Fe2CoNi3B6 (Amm2)

The starting structure is that of NiB (Cmcm), with 1/6 of the Ni replaced by Co and 1/3 of the Ni replaced by Fe in one ordered arrangement.

PBEsol: plane-wave DFT (VASP), gave the structure
SevenNet-l3i5: machine-learned potential, relaxed for itself
revTPSS: meta-GGA DFT (VASP), at the PBEsol geometry

Computing times, on virtual CPUs of a shared server
Method | k-points | Work | Runs | Total CPU time
PBEsol (VASP) | 11×6×6 | 5 cells of 12 atoms, relaxed | 24 | 3.5 h
revTPSS (VASP) | 11×6×6 | 5 cells of 12 atoms, fixed geometry | 5 | 11 h
SevenNet-l3i5 | n/a | 5 cells of 12 atoms, relaxed, some with phonons and elastic constants | 116 | 3.4 min
This crystal was computed as one of a series. A total includes any relaxation, mostly from another method's geometry, and further runs for band edges, spin states, other properties or references, whose cells and meshes can differ.

The density of states is a broadened average over interpolated bands, and can be 20% or more from the value at the Fermi level itself. Bulk Fe2CoNi3B6 was computed with parallel spins. At its relaxed geometry under PBEsol, one antiparallel start ends about 25 meV per magnetic atom higher, and no other order was tried. The k-mesh alone can make changes of about 3% in the density of states, so its trend here is hardly resolved.

Property | Method and value
Formation energy (eV/atom) | PBEsol gives −0.387, SevenNet-l3i5 gives −0.295
Spin moment per atom (μB) | PBEsol gives 0.19, revTPSS gives 0.24
Volume per atom (Å³) | PBEsol gives 7.75, SevenNet-l3i5 gives 8.09
Bulk modulus (GPa) | SevenNet-l3i5 gives 254
Density of states within 0.4 eV of E_F (states/eV per atom) | PBEsol gives 0.48, revTPSS gives 0.41

It has no band gap in PBEsol, and the states at the Fermi level are mainly Fe d and Ni d.

At 0 K, SevenNet-l3i5 finds no imaginary vibration in a supercell of 24 atoms.

The crystal is orthorhombic (Amm2). Its primitive cell in POSCAR format:
Fe2CoNi3B6
1.0
0 -2.997 0
-3.6307 0 4.2723
-3.6307 0 -4.2723
B Fe Co Ni
6 2 1 3
Direct
0 0.2373 0.9043
0.5 0.0941 0.7614
0 0.9043 0.2373
0.5 0.7614 0.0941
0 0.5704 0.5704
0.5 0.4282 0.4282
0 0.5253 0.1907
0 0.1907 0.5253
0 0.8578 0.8578
0.5 0.8104 0.4775
0.5 0.4775 0.8104
0.5 0.1428 0.1428